Relaxed structures: UO2Br

Sheets with different numbers of (010) layers were taken from layered UO2Br, stacked as in the bulk. Each sheet stands free in vacuum, and its atoms and in-plane lattice relaxed.

A sheet of UO2Br (Cmcm), 1 layer, spin-polarized, relaxed in rVV10:
8
Lattice="4.0162 0 0 0 4.1675 0 0 0 20.6145" pbc="T T F"
Br 3.012 2.084 6.491
O 1.004 0 8.664
U 1.004 2.084 8.698
O 3.012 2.084 9.56
O 1.004 2.084 11.054
U 3.012 2.084 11.916
O 3.012 0 11.95
Br 1.004 2.084 14.123

A sheet of UO2Br (Cmcm), 1 layer, spin-polarized, relaxed in r2SCAN+D3(BJ):
8
Lattice="3.9522 0 0 0 4.1177 0 0 0 20.6145" pbc="T T F"
Br 2.964 2.059 6.515
O 0.988 0 8.665
U 0.988 2.059 8.693
O 2.964 2.059 9.56
O 0.988 2.059 11.054
O 2.964 0 11.949
U 2.964 2.059 11.921
Br 0.988 2.059 14.099

A sheet of UO2Br (Cmcm), 2 layers, spin-polarized, relaxed in rVV10:
16
Lattice="4.0199 0 0 0 4.1687 0 0 0 30.7016" pbc="T T F"
Br 3.015 2.084 6.496
O 1.005 0 8.668
U 1.005 2.084 8.702
O 3.015 2.084 9.563
O 1.005 2.084 11.055
U 3.015 2.084 11.914
O 3.015 0 11.957
Br 1.005 2.084 14.116
Br 3.015 0 16.586
O 1.005 2.084 18.745
U 1.005 0 18.787
O 3.015 0 19.647
O 1.005 0 21.139
U 3.015 0 22
O 3.015 2.084 22.033
Br 1.005 0 24.206

A sheet of UO2Br (Cmcm), 2 layers, spin-polarized, relaxed in r2SCAN+D3(BJ):
16
Lattice="3.9533 0 0 0 4.1177 0 0 0 30.7016" pbc="T T F"
Br 2.965 2.059 6.44
O 0.988 0 8.59
U 0.988 2.059 8.618
O 2.965 2.059 9.485
O 0.988 2.059 10.977
U 2.965 2.059 11.844
O 2.965 0 11.877
Br 0.988 2.059 14.017
Br 2.965 0 16.684
O 0.988 2.059 18.825
U 0.988 0 18.857
O 2.965 0 19.724
O 0.988 0 21.217
U 2.965 0 22.084
O 2.965 2.059 22.111
Br 0.988 0 24.262
